Relaxed structures: ZnNi2O4

Biaxial strain was applied to ZnNi2O4 in the (111) plane. Positive strain is tensile. Indices refer to the conventional cell of the ordered crystal (Fd-3m). The atoms and the rest of the lattice relaxed, so that the only stress is the imposed one.

ZnNi2O4 (Fd-3m), +1.2% biaxial strain in the (111) plane, spin-polarized, relaxed in PBE (VASP):
{"group": "R-3m", "cell": {"a": 5.926, "c": 14.191}, "sites": [["Ni", "3b", 0, 0, 0.5], ["Ni", "9e", 0, 0.5, 0], ["O", "6c", 0, 0, 0.2623], ["O", "18h", 0.0369, 0.5184, 0.2559], ["Zn", "6c", 0, 0, 0.1224]]}

ZnNi2O4 (Fd-3m), +2.4% biaxial strain in the (111) plane, spin-polarized, relaxed in PBE (VASP):
{"group": "R-3m", "cell": {"a": 5.996, "c": 14.049}, "sites": [["Ni", "3b", 0, 0, 0.5], ["Ni", "9e", 0, 0.5, 0], ["O", "6c", 0, 0, 0.2616], ["O", "18h", 0.0376, 0.5188, 0.2567], ["Zn", "6c", 0, 0, 0.1203]]}

ZnNi2O4 (Fd-3m), +3.6% biaxial strain in the (111) plane, spin-polarized, relaxed in PBE (VASP):
{"group": "R-3m", "cell": {"a": 6.067, "c": 13.913}, "sites": [["Ni", "3b", 0, 0, 0.5], ["Ni", "9e", 0, 0.5, 0], ["O", "6c", 0, 0, 0.261], ["O", "18h", 0.0383, 0.5192, 0.2573], ["Zn", "6c", 0, 0, 0.1186]]}

ZnNi2O4 (Fd-3m), +3.6% biaxial strain in the (111) plane, other dimensions held, spin-polarized, relaxed in PBE (VASP):
{"group": "R-3m", "cell": {"a": 6.067, "c": 14.343}, "sites": [["Ni", "3b", 0, 0, 0.5], ["Ni", "9e", 0, 0.5, 0], ["O", "6c", 0, 0, 0.2619], ["O", "18h", 0.0395, 0.5197, 0.2572], ["Zn", "6c", 0, 0, 0.1211]]}
